Relaxed structures: Mg2CdS2Se

In Mg2CdS2Se, every Mg atom was replaced by Be or Zn. Each began in the structure of Mg2CdS2Se, and the atoms and the lattice relaxed within its symmetry.

Mg2CdS2Se (Cmc21), relaxed in AM05 (VASP):
{"group": "Cmc2_1", "cell": {"a": 12.391, "b": 7.138, "c": 6.668}, "sites": [["Cd", "4a", 0, 0.3204, 0.5167], ["Mg", "8b", 0.1738, 0.1603, 0.0002], ["S", "8b", 0.1726, 0.1607, 0.6314], ["Se", "4a", 0, 0.3228, 0.1199]]}

Mg2CdS2Se (Cmc21), relaxed in MS-PBEl (VASP):
{"group": "Cmc2_1", "cell": {"a": 12.5, "b": 7.19, "c": 6.724}, "sites": [["Cd", "4a", 0, 0.3208, 0.516], ["Mg", "8b", 0.174, 0.16, 0.0002], ["S", "8b", 0.1735, 0.1601, 0.6323], ["Se", "4a", 0, 0.3212, 0.1188]]}

Be2CdS2Se (Cmc21), relaxed in PBEsol (our DFT code):
{"group": "Cmc2_1", "cell": {"a": 11.264, "b": 6.381, "c": 5.956}, "sites": [["Be", "8b", 0.1799, 0.153, 0.9992], ["Cd", "4a", 0, 0.3117, 0.526], ["S", "8b", 0.1941, 0.1457, 0.644], ["Se", "4a", 0, 0.2808, 0.0873]]}

Be2CdS2Se (Cmc21), relaxed in AM05 (VASP):
{"group": "Cmc2_1", "cell": {"a": 11.297, "b": 6.403, "c": 5.974}, "sites": [["Be", "8b", 0.1798, 0.153, 0.9994], ["Cd", "4a", 0, 0.3119, 0.5255], ["S", "8b", 0.194, 0.1457, 0.6442], ["Se", "4a", 0, 0.2809, 0.0872]]}

Be2CdS2Se (Cmc21), relaxed in MS-PBEl (VASP):
{"group": "Cmc2_1", "cell": {"a": 11.416, "b": 6.463, "c": 6.022}, "sites": [["Be", "8b", 0.1802, 0.1525, 0.9996], ["Cd", "4a", 0, 0.3137, 0.5251], ["S", "8b", 0.1944, 0.1457, 0.6442], ["Se", "4a", 0, 0.2796, 0.0872]]}

Zn2CdS2Se (Cmc21), relaxed in AM05 (VASP):
{"group": "Cmc2_1", "cell": {"a": 11.981, "b": 6.862, "c": 6.449}, "sites": [["Cd", "4a", 0, 0.3172, 0.5179], ["S", "8b", 0.1794, 0.1559, 0.6369], ["Se", "4a", 0, 0.3085, 0.1092], ["Zn", "8b", 0.1759, 0.1579, 0.9994]]}
